Relaxed structures: Ni12Al2BiSb

In Ni12Al2BiSb, one Al atom in 4 was replaced by Zn or Ga. All runs used one cell of 32 atoms, in which the atoms and the lattice relaxed.

Ni12Al2BiSb (Fmm2), relaxed in r2SCAN:
{"group": "Fmm2", "cell": {"a": 8.31, "b": 10.479, "c": 8.816}, "sites": [["Al", "8b", 0.25, 0.25, 0.3375], ["Bi", "4a", 0, 0, 0.1607], ["Ni", "8c", 0, 0.1285, 0.4147], ["Ni", "8c", 0, 0.1311, 0.9092], ["Ni", "8c", 0, 0.2483, 0.6587], ["Ni", "8d", 0.2467, 0, 0.8489], ["Ni", "16e", 0.2467, 0.1318, 0.5846], ["Sb", "4a", 0, 0, 0.6626]]}

Zn substituting for Al in Ni12Al2BiSb (Fmm2), 1 in 4, relaxed in PBEsol:
32
Lattice="-0.0011 -5.2078 4.41 -0.0011 -5.2078 -4.41 8.297 0.0017 0" pbc="T T T"
Ni 2.084 -5.187 -3.001
Ni 6.211 -5.227 -3.001
Zn -0.001 -5.208 -1.466
Al 4.147 -5.207 -1.442
Ni 4.174 -7.811 -1.333
Ni 8.267 -7.82 -1.334
Ni 0.028 -2.594 -1.334
Ni 4.121 -2.603 -1.333
Ni 6.219 -9.176 -0.789
Ni 6.215 -6.446 -0.791
Ni 2.08 -3.968 -0.791
Ni 2.076 -1.238 -0.789
Ni 2.075 -9.149 -0.742
Ni 2.08 -6.472 -0.743
Ni 6.215 -3.942 -0.743
Ni 6.22 -1.265 -0.742
Ni 0.025 -9.185 0.732
Ni 4.122 -9.18 0.738
Ni 0.026 -6.438 0.729
Ni 4.122 -6.443 0.739
Ni 4.173 -3.971 0.739
Ni 8.269 -3.976 0.729
Ni 4.173 -1.234 0.738
Ni 8.269 -1.229 0.732
Sb 2.068 -7.811 1.447
Bi 6.228 -7.812 1.431
Ni 2.075 -5.225 1.407
Ni 6.22 -5.188 1.407
Bi 2.067 -2.602 1.431
Sb 6.226 -2.603 1.447
Al -0.001 -5.208 2.96
Al 4.147 -5.207 2.967

Ga substituting for Al in Ni12Al2BiSb (Fmm2), 1 in 4, relaxed in PBEsol:
32
Lattice="-0.0002 -5.208 4.4141 -0.0002 -5.208 -4.4141 8.2972 0.0004 0" pbc="T T T"
Ni 2.081 -5.189 -3.007
Ni 6.216 -5.226 -3.007
Ga 0 -5.208 -1.45
Al 4.148 -5.208 -1.448
Ni 4.176 -7.81 -1.337
Ni 8.27 -7.826 -1.337
Ni 0.027 -2.59 -1.337
Ni 4.121 -2.606 -1.337
Ni 6.221 -9.177 -0.79
Ni 6.224 -6.446 -0.796
Ni 2.073 -3.969 -0.796
Ni 2.075 -1.239 -0.79
Ni 2.075 -9.149 -0.743
Ni 2.074 -6.472 -0.747
Ni 6.222 -3.943 -0.747
Ni 6.222 -1.267 -0.743
Ni 0.027 -9.18 0.744
Ni 4.123 -9.181 0.735
Ni 0.027 -6.442 0.738
Ni 4.123 -6.441 0.733
Ni 4.174 -3.974 0.733
Ni 8.27 -3.973 0.738
Ni 4.174 -1.234 0.735
Ni 8.27 -1.236 0.744
Sb 2.077 -7.808 1.445
Bi 6.221 -7.808 1.428
Ni 2.079 -5.227 1.413
Ni 6.218 -5.189 1.413
Bi 2.076 -2.607 1.428
Sb 6.219 -2.608 1.445
Al 0 -5.208 2.971
Al 4.148 -5.208 2.968

Ga substituting for Al in Ni12Al2BiSb (Fmm2), 1 in 4, relaxed in r2SCAN:
32
Lattice="-0.0004 -5.2419 4.4047 -0.0004 -5.2419 -4.4047 8.3178 0.0006 0" pbc="T T T"
Ni 6.23 -5.259 -3.01
Ni 2.088 -5.224 -3.01
Ga 0 -5.242 -1.432
Al 4.159 -5.242 -1.432
Ni 4.186 -7.86 -1.331
Ni 8.29 -7.881 -1.33
Ni 0.027 -2.602 -1.33
Ni 4.131 -2.623 -1.331
Ni 2.08 -9.21 -0.75
Ni 6.236 -9.237 -0.798
Ni 2.08 -6.513 -0.755
Ni 6.239 -6.487 -0.805
Ni 2.078 -3.996 -0.805
Ni 6.237 -3.97 -0.755
Ni 6.237 -1.273 -0.75
Ni 2.081 -1.246 -0.798
Ni 4.132 -9.244 0.745
Ni 0.028 -6.481 0.748
Ni 4.132 -6.48 0.743
Ni 4.185 -4.004 0.743
Ni 8.289 -4.002 0.748
Ni 4.185 -1.239 0.745
Ni 0.028 -9.244 0.755
Ni 8.289 -1.239 0.755
Sb 2.082 -7.858 1.429
Bi 6.236 -7.859 1.413
Ni 2.084 -5.26 1.402
Ni 6.233 -5.223 1.402
Bi 2.081 -2.625 1.413
Sb 6.235 -2.625 1.429
Al 0 -5.242 2.978
Al 4.159 -5.242 2.974
